Orthorhombic YbCuIn2 from first principles

YbCuIn2 was modelled from YbNiIn2 (Cmcm) by replacing Ni by Cu.

r2SCAN: meta-GGA DFT (our DFT code), gave the structure
HSE06: hybrid DFT (our DFT code), at the r2SCAN geometry
PBEsol: plane-wave DFT (our DFT code), relaxed for itself
MACE-MPA-0: machine-learned potential, relaxed for itself

Computing times, on virtual CPUs of a shared AMD EPYC server
Method | k-points | One run
r2SCAN (our DFT code) | 10×10×5 | 2.4 min on 2 CPUs
r2SCAN (VASP) | 10×10×5 | not given
PBEsol (our DFT code) | 10×10×5 | 2.4 min on 1 CPU
r2SCAN (our DFT code, second run) | 10×10×5 | 2.4 min on 1 CPU
HSE06 (our DFT code) | 8×8×4 | 3.9 min on 12 CPUs
HSEsol (our DFT code) | 8×8×4 | 3.6 min on 12 CPUs
MACE-MPA-0 | n/a | under 1 s on 1 CPU
One run is the wall time to compute the 8-atom cell from scratch, at fixed geometry with those k-points, plus any analysis of its bands, orbitals and charges, which differs between methods.

HSE06 tends to make a metal's bands too wide and its moments too large, so a GGA is often nearer to measurement. The density of states is a broadened average over interpolated bands, and can be 20% or more from the value at the Fermi level itself.

{"space_group": "Cmcm (No. 63)", "abc_angstrom": [4.367, 10.64, 7.417], "angles": [90, 90, 90], "sites": [["Cu", "4c", 0, 0.2157, 0.25], ["In", "8f", 0, 0.642, 0.0505], ["Yb", "4c", 0, 0.0678, 0.75]]}

Method | Formation energy (eV/atom) | Volume per atom (Å³) | Bulk modulus (GPa) | Density of states at E_F (states/eV per atom)
r2SCAN | −0.414 | 21.54 | n/a | 2.10
HSE06 | n/a | n/a | n/a | 0.26
PBEsol | −0.352 | 20.96 | n/a | 2.05
MACE-MPA-0 | −0.381 | 22.35 | 53 | n/a

It has no band gap in r2SCAN. It has none in HSE06 or HSEsol either. In VASP, r2SCAN gives a formation energy of −0.481 eV/atom and a density of states at E_F of 0.32 states/eV per atom.

At 0 K, MACE-MPA-0 finds no imaginary vibration in a supercell of 64 atoms.